In5P2Bi2Sb (C2)

This crystal was derived from Ga5P2As2Sb (C2; itself made from GaAs by substitution) by replacing Ga by In, then replacing As by Bi.

Structure relaxed by r2SCAN in the program VASP. Relaxed separately: PBEsol (VASP), the machine-learned potential MACE-MPA-0 and GAM (VASP).

Computing times, on virtual CPUs of a shared Intel Xeon server
Method | k-points | One run
r2SCAN (VASP) | 5×5×4 | not given
r2SCAN (GPAW) | 5×5×4 | 31 min on 8 CPUs
PBEsol (VASP) | 5×5×4 | not given
GAM (VASP) | 5×5×4 | not given
r2SCAN+rVV10 (VASP) | 5×5×4 | not given
HSE06 (VASP) | 3×3×2 | not given
MACE-MPA-0 | n/a | under 1 s on 1 CPU
One run is the wall time to compute the 10-atom cell from scratch, at fixed geometry with those k-points, plus any analysis of its bands, orbitals and charges, which differs between methods.

The formation energy's elemental references include orthorhombic P. GAM is a nonseparable gradient functional of the Minnesota family, made for molecules, including those with transition metals.

The crystal is monoclinic (C2). Its primitive cell in POSCAR format:
In5P2Bi2Sb
1.0
7.1202 -3.1865 -0.0119
7.1202 3.1865 -0.0119
-7.1322 0 7.0914
P In Bi Sb
2 5 2 1
Direct
0.9578 0.2577 0.3073
0.7423 0.0422 0.6927
0.9924 0.8431 0.2133
0.8003 0.6066 0.5824
0.6545 0.3455 0
0.3934 0.1997 0.4176
0.1569 0.0076 0.7867
0.1571 0.4555 0.9008
0.5445 0.8429 0.0992
0.3507 0.6493 0.5

Property | r2SCAN | PBEsol | MACE-MPA-0 | GAM
Formation energy (eV/atom) | −0.194 | −0.044 | −0.089 | 0.042
Volume per atom (Å³) | 32.12 | 31.62 | 33.06 | 34.80
Bulk modulus (GPa) | n/a | n/a | 43 | n/a

It has no band gap in r2SCAN.

At 0 K, MACE-MPA-0 finds no imaginary vibration in a supercell of 40 atoms.